Relaxed structures: Nb2MoN3

One point defect at a time was put into Nb2MoN3: Mo-on-Nb antisite (site 2 of 3); Mo vacancy. The perfect cell has 48 atoms. Its lattice was held, and the atoms relaxed.

Nb2MoN3 (P-6m2), relaxed in r2SCAN+SOC:
{"group": "P-6m2", "cell": {"a": 2.949, "c": 16.647}, "sites": [["Mo", "2h", "1/3", "2/3", 0.1659], ["N", "2i", "2/3", "1/3", 0.0844], ["N", "2i", "2/3", "1/3", 0.246], ["N", "2i", "2/3", "1/3", 0.4154], ["Nb", "1a", 0, 0, 0], ["Nb", "1d", "1/3", "2/3", 0.5], ["Nb", "2g", 0, 0, 0.3318]]}

A neutral Mo-on-Nb antisite (site 2 of 3) in Nb2MoN3 (P-6m2), 48-atom cell, relaxed in r2SCAN:
{"group": "P-6m2", "cell": {"a": 5.896, "c": 16.652}, "sites": [["Mo", "1b", 0, 0, 0.5], ["Mo", "2g", 0, 0, 0.1659], ["Mo", "6n", 0.5001, 0.0002, 0.1659], ["N", "2i", "2/3", "1/3", 0.0846], ["N", "2i", "2/3", "1/3", 0.2467], ["N", "2i", "2/3", "1/3", 0.4159], ["N", "6n", 0.1653, 0.3307, 0.4166], ["N", "6n", 0.1667, 0.3334, 0.0846], ["N", "6n", 0.1667, 0.3334, 0.2467], ["Nb", "1c", "1/3", "2/3", 0], ["Nb", "2h", "1/3", "2/3", 0.3319], ["Nb", "3j", 0.3334, 0.1667, 0], ["Nb", "3k", 0.0017, 0.5008, 0.5], ["Nb", "6n", 0.3337, 0.1668, 0.332]]}

A neutral Mo-on-Nb antisite (site 2 of 3) in Nb2MoN3 (P-6m2), 48-atom cell, relaxed in PBEsol:
{"group": "P-6m2", "cell": {"a": 5.879, "c": 16.415}, "sites": [["Mo", "1b", 0, 0, 0.5], ["Mo", "2g", 0, 0, 0.1659], ["Mo", "6n", 0.5, 0.0001, 0.1659], ["N", "2i", "2/3", "1/3", 0.0845], ["N", "2i", "2/3", "1/3", 0.2468], ["N", "2i", "2/3", "1/3", 0.4158], ["N", "6n", 0.1651, 0.3302, 0.4165], ["N", "6n", 0.1667, 0.3333, 0.0845], ["N", "6n", 0.1667, 0.3334, 0.2469], ["Nb", "1c", "1/3", "2/3", 0], ["Nb", "2h", "1/3", "2/3", 0.3318], ["Nb", "3j", 0.3334, 0.1667, 0], ["Nb", "3k", 0.0011, 0.5006, 0.5], ["Nb", "6n", 0.3337, 0.1668, 0.3318]]}

A neutral Mo-on-Nb antisite (site 2 of 3) in Nb2MoN3 (P-6m2), 48-atom cell, relaxed in r2SCAN+SOC:
{"group": "P-6m2", "cell": {"a": 5.898, "c": 16.647}, "sites": [["Mo", "1b", 0, 0, 0.5], ["Mo", "2g", 0, 0, 0.1659], ["Mo", "6n", 0.5001, 0.0003, 0.1659], ["N", "2i", "2/3", "1/3", 0.0846], ["N", "2i", "2/3", "1/3", 0.2467], ["N", "2i", "2/3", "1/3", 0.4159], ["N", "6n", 0.1654, 0.3307, 0.4166], ["N", "6n", 0.1667, 0.3334, 0.0846], ["N", "6n", 0.1667, 0.3334, 0.2467], ["Nb", "1c", "1/3", "2/3", 0], ["Nb", "2h", "1/3", "2/3", 0.3318], ["Nb", "3j", 0.3334, 0.1667, 0], ["Nb", "3k", 0.0017, 0.5008, 0.5], ["Nb", "6n", 0.3337, 0.1668, 0.332]]}

A neutral Mo vacancy in Nb2MoN3 (P-6m2), 48-atom cell, relaxed in r2SCAN:
{"group": "P3m1", "cell": {"a": 5.896, "c": 16.652}, "sites": [["Mo", "1a", 0, 0, 0.835], ["Mo", "3d", 0.0013, 0.5006, 0.1665], ["Mo", "3d", 0.5002, 0.0003, 0.8357], ["N", "1c", "2/3", "1/3", 0.0873], ["N", "1c", "2/3", "1/3", 0.2449], ["N", "1c", "2/3", "1/3", 0.4136], ["N", "1c", "2/3", "1/3", 0.5838], ["N", "1c", "2/3", "1/3", 0.7543], ["N", "1c", "2/3", "1/3", 0.9164], ["N", "3d", 0.1649, 0.3298, 0.4144], ["N", "3d", 0.1649, 0.3299, 0.916], ["N", "3d", 0.1667, 0.3335, 0.5839], ["N", "3d", 0.1668, 0.3336, 0.7542], ["N", "3d", 0.1736, 0.3473, 0.2474], ["N", "3d", 0.1744, 0.3488, 0.0837], ["Nb", "1a", 0, 0, 0.4986], ["Nb", "1b", "1/3", "2/3", 0.3312], ["Nb", "1b", "1/3", "2/3", 0.6677], ["Nb", "1b", "1/3", "2/3", 0], ["Nb", "3d", 0.3299, 0.165, 0.0053], ["Nb", "3d", 0.3307, 0.1653, 0.3275], ["Nb", "3d", 0.3333, "1/6", 0.6677], ["Nb", "3d", 0.5002, 0.0005, 0.498]]}

A neutral Mo vacancy in Nb2MoN3 (P-6m2), 48-atom cell, relaxed in PBEsol:
{"group": "P3m1", "cell": {"a": 5.879, "c": 16.415}, "sites": [["Mo", "1b", "1/3", "2/3", 0.8348], ["Mo", "3d", 0.3331, 0.1666, 0.8358], ["Mo", "3d", 0.3352, 0.1676, 0.1664], ["N", "1a", 0, 0, 0.0869], ["N", "1a", 0, 0, 0.2451], ["N", "1a", 0, 0, 0.4135], ["N", "1a", 0, 0, 0.5838], ["N", "1a", 0, 0, 0.754], ["N", "1a", 0, 0, 0.9168], ["N", "3d", 0.0038, 0.5019, 0.4144], ["N", "3d", 0.0042, 0.5021, 0.9163], ["N", "3d", 0.5001, 0.0003, 0.5839], ["N", "3d", 0.5002, 0.0005, 0.754], ["N", "3d", 0.5064, 0.0127, 0.2471], ["N", "3d", 0.5073, 0.0146, 0.084], ["Nb", "1b", "1/3", "2/3", 0.4989], ["Nb", "1c", "2/3", "1/3", 0.3314], ["Nb", "1c", "2/3", "1/3", 0.6679], ["Nb", "1c", "2/3", "1/3", 0.9995], ["Nb", "3d", "1/6", "1/3", 0.6679], ["Nb", "3d", 0.1679, 0.3359, 0.3275], ["Nb", "3d", 0.1683, 0.3365, 0.0051], ["Nb", "3d", 0.3329, 0.1665, 0.4981]]}

A neutral Mo vacancy in Nb2MoN3 (P-6m2), 48-atom cell, relaxed in r2SCAN+SOC:
{"group": "P3m1", "cell": {"a": 5.898, "c": 16.647}, "sites": [["Mo", "1a", 0, 0, 0.835], ["Mo", "3d", 0.0013, 0.5006, 0.1665], ["Mo", "3d", 0.5002, 0.0003, 0.8357], ["N", "1c", "2/3", "1/3", 0.0873], ["N", "1c", "2/3", "1/3", 0.245], ["N", "1c", "2/3", "1/3", 0.4136], ["N", "1c", "2/3", "1/3", 0.5838], ["N", "1c", "2/3", "1/3", 0.7543], ["N", "1c", "2/3", "1/3", 0.9164], ["N", "3d", 0.1649, 0.3298, 0.4144], ["N", "3d", 0.1649, 0.3298, 0.916], ["N", "3d", 0.1667, 0.3335, 0.5839], ["N", "3d", 0.1668, 0.3336, 0.7542], ["N", "3d", 0.1737, 0.3473, 0.2475], ["N", "3d", 0.1744, 0.3489, 0.0837], ["Nb", "1a", 0, 0, 0.4986], ["Nb", "1b", "1/3", "2/3", 0.3312], ["Nb", "1b", "1/3", "2/3", 0.6677], ["Nb", "1b", "1/3", "2/3", 0.9999], ["Nb", "3d", 0.3299, 0.165, 0.0053], ["Nb", "3d", 0.3307, 0.1653, 0.3275], ["Nb", "3d", 0.3333, 0.1667, 0.6677], ["Nb", "3d", 0.5002, 0.0005, 0.498]]}
